Computed properties of Ni7Sn4 (P-6m2)

This crystal was built from Fe7Ge4 (P-6m2) by replacing Ge by Sn, then replacing Fe by Ni.

Method
We optimised the atoms and lattice with plane-wave PBE, keeping the symmetry. For comparison we relaxed it with the machine-learned potential PET-OMat-S.

Computing times, on virtual CPUs of a shared Intel Xeon (Granite Rapids) server
Method | k-points | One run
PBE | 9×9×3 | 2.4 min on 1 CPU
r2SCAN | 9×9×3 | 73 s on 1 CPU
PET-OMat-S | n/a | under 1 s on 1 CPU
One run is the wall time to compute the 11-atom cell from scratch, at fixed geometry with those k-points, plus any analysis of its bands, orbitals and charges, which differs between methods.

The density of states is a broadened average over interpolated bands, and can be 20% or more from the value at the Fermi level itself. The properties listed below are for a state with no moment on Ni.

Structure
The crystal is hexagonal (P-6m2). Its primitive cell in extended XYZ format, in Å:
11
Lattice="0 -3.6892 2.13 0 3.6892 2.13 -10.4229 0 0" pbc="T T T"
Ni -9.129 0 0
Ni -3.9 0 0
Ni -1.294 0 0
Ni -6.523 0 0
Ni -5.211 -1.23 2.13
Ni -7.853 1.23 2.13
Ni -2.57 1.23 2.13
Sn -7.912 -1.23 2.13
Sn -2.511 -1.23 2.13
Sn 0 1.23 2.13
Sn -5.211 1.23 2.13

Stability
At 0 K, PET-OMat-S finds no imaginary vibration in a supercell of 44 atoms.

Properties
Property | PBE | PET-OMat-S
Formation energy (eV/atom) | −0.166 | −0.178
Volume per atom (Å³) | 14.89 | 14.79
Bulk modulus (GPa) | n/a | 137
Density of states within 0.4 eV of E_F (states/eV per atom) | 0.59 | n/a

It has no band gap in PBE, and the states at the Fermi level are mainly Ni d.